Relaxed structures: Y4Ni4Ga

In Y4Ni4Ga, a fraction x of the Ni atoms was replaced by Ru. Every composition used one cell of 9 atoms with 4 of these sites, and the atoms and the lattice relaxed.

Y4Ni3RuGa (Cm), relaxed in PBEsol:
{"group": "Cm", "cell": {"a": 10.105, "b": 4.071, "c": 8.815, "beta": 109.91}, "sites": [["Ga", "2a", 0.0006, 0, 0.0018], ["Ni", "2a", 0.0377, 0.5, 0.8692], ["Ni", "2a", 0.3952, 0, 0.3711], ["Ni", "2a", 0.4639, 0, 0.1359], ["Ru", "2a", 0.1012, 0.5, 0.62], ["Y", "2a", 0.108, 0, 0.3856], ["Y", "2a", 0.2429, 0, 0.8382], ["Y", "2a", 0.258, 0.5, 0.1614], ["Y", "2a", 0.3924, 0.5, 0.6166]]}

Y4Ni2Ru2Ga (Cm), relaxed in PBEsol:
{"group": "Cm", "cell": {"a": 10.194, "b": 4.046, "c": 9.027, "beta": 110.33}, "sites": [["Ga", "2a", 0, 0, 0.9969], ["Ni", "2a", 0.0378, 0.5, 0.8635], ["Ni", "2a", 0.3957, 0, 0.3811], ["Ru", "2a", 0.0999, 0.5, 0.6189], ["Ru", "2a", 0.4621, 0, 0.1427], ["Y", "2a", 0.111, 0, 0.3868], ["Y", "2a", 0.2436, 0, 0.8349], ["Y", "2a", 0.2558, 0.5, 0.1598], ["Y", "2a", 0.3942, 0.5, 0.6154]]}

Y4NiRu3Ga (Cm), relaxed in PBEsol:
{"group": "Cm", "cell": {"a": 10.296, "b": 4.03, "c": 9.154, "beta": 110.72}, "sites": [["Ga", "2a", 0.0005, 0, 0.0029], ["Ni", "2a", 0.3909, 0, 0.3821], ["Ru", "2a", 0.0422, 0.5, 0.8576], ["Ru", "2a", 0.0985, 0.5, 0.6052], ["Ru", "2a", 0.4603, 0, 0.1516], ["Y", "2a", 0.1113, 0, 0.3876], ["Y", "2a", 0.2489, 0, 0.8366], ["Y", "2a", 0.2536, 0.5, 0.1598], ["Y", "2a", 0.3939, 0.5, 0.6167]]}
